Y3In3Se5S (Cm)

This crystal was built from YInSe2 (R3m) by replacing 16.7% of the Se by S in an ordered pattern.

Method
We optimised the atoms and lattice with plane-wave PBEsol in our DFT code, keeping the symmetry. We then ran the hybrid HSE06 (VASP) on the result. For comparison we relaxed it with the machine-learned potential PET-OMat-S.

Computing times, on virtual CPUs of a shared AMD EPYC server
Method | k-points | One run
PBEsol (our DFT code) | 4×4×3 | 59 s on 1 CPU
r2SCAN (our DFT code) | 4×4×3 | 58 s on 1 CPU
HSE06 (VASP) | 2×2×2 | not given
PET-OMat-S | n/a | under 1 s on 1 CPU
One run is the wall time to compute the 12-atom cell from scratch, at fixed geometry with those k-points, plus any analysis of its bands, orbitals and charges, which differs between methods.

The formation energy's elemental references include the S8 molecule.

Structure
The crystal is monoclinic (Cm). Its primitive cell in POSCAR format:
Y3In3Se5S
1.0
-6.0363 -3.4851 -0.0013
6.0347 -3.4822 0.0007
2.0134 1.1624 7.6831
S Se Y In
1 5 3 3
Direct
0.2706 0.3333 0.8112
0.5955 0.0003 0.7865
0.9285 0.6663 0.7865
0.405 0.9972 0.2154
0.7411 0.6695 0.2154
0.0661 0.3333 0.2064
0.0041 0.0044 0.996
0.3331 0.6623 0.996
0.6592 0.3333 0.9964
0.8409 0.0103 0.4926
0.1639 0.6563 0.4926
0.4874 0.3333 0.4914

Y has 1 S at 2.69 and 5 Se at 2.83 to 2.88 Å; In has 1 S at 3.33 to 3.34 and 5 Se at 3.14 to 3.27 Å.

Properties
Band gap (eV): PBEsol gives 0.35, HSE06 gives 0.99
Formation energy (eV/atom): PBEsol gives −1.298, PET-OMat-S gives −1.327
Volume per atom (Å³): PBEsol gives 26.92, PET-OMat-S gives 28.70
Bulk modulus (GPa): PBEsol gives 40, PET-OMat-S gives 33
Harmonic-mean hole mass (m_e): PBEsol gives 0.24

In PBEsol the gap is indirect; the valence edge is mainly Se p and In s; the conduction edge is mainly Y d.

Stability
At 0 K, PBEsol finds no imaginary vibration at the zone centre, though r2SCAN in our DFT code finds a vibration that is very soft or unstable.